Orthorhombic Mg5ZrTa3 from first principles

This crystal was derived from Mg5Zr4 (I4/mmm) by replacing 75% of the Zr by Ta in an ordered pattern.

How was it computed?
Structure relaxed by r2SCAN in our DFT code. Relaxed separately: the hybrid HSEsol (our DFT code), PBEsol (our DFT code) and the machine-learned potential PET-OMAD-S.

Computing times, on virtual CPUs of a shared AMD EPYC server
Method | k-points | One run
r2SCAN (our DFT code) | 8×8×8 | 2.8 min on 1 CPU
PBEsol (our DFT code) | 8×8×8 | 1.9 min on 1 CPU
r2SCAN+rVV10 (VASP) | 8×8×8 | not given
HSEsol (our DFT code) | 8×8×8 | 1.9 min on 12 CPUs
PET-OMAD-S | n/a | under 1 s on 1 CPU
One run is the wall time to compute the 9-atom cell from scratch, at fixed geometry with those k-points, plus any analysis of its bands, orbitals and charges, which differs between methods.

HSEsol tends to make a metal's bands too wide and its moments too large, so a GGA is often nearer to measurement. HSEsol is HSE06's screened hybrid on PBEsol in place of PBE. The density of states is a broadened average over interpolated bands, and can be 20% or more from the value at the Fermi level itself.

Where are the atoms?
The crystal is orthorhombic (Imm2). Its primitive cell in fractional coordinates:
a, b, c = 7.414, 7.414, 7.414 Å; α, β, γ = 93.28°, 93.35°, 152.16°
Mg 0 0.0007 0.0007
Mg 0.3292 0.3317 0.6609
Mg 0.6774 0.6656 0.343
Mg 0.3226 0.6656 0.9882
Mg 0.6708 0.3317 0.0025
Zr 0 0.3418 0.3418
Ta 0 0.6483 0.6483
Ta 0.3516 0.0073 0.3589
Ta 0.6484 0.0073 0.6557

What does the calculation predict?
Property | r2SCAN | HSEsol | PBEsol | PET-OMAD-S
Formation energy (eV/atom) | 0.139 | n/a | 0.151 | 0.180
Volume per atom (Å³) | 20.53 | 20.17 | 20.13 | 20.25
Bulk modulus (GPa) | 75 | n/a | 75 | 64
Density of states within 0.4 eV of E_F (states/eV per atom) | 0.54 | 0.42 | 0.60 | n/a
Shear modulus (GPa) | 51 | n/a | 48 | 35
Debye temperature from elasticity (K) | 329 | n/a | 320 | 275

It has no band gap in r2SCAN, and the states at the Fermi level are mainly Ta d and Mg p. It has none in HSEsol either. The force field EAM has no result, as it relaxes the crystal to another structure.

What is known of its stability?
At 0 K, PBEsol finds no imaginary vibration at the zone centre. In r2SCAN it is unstable against its elements.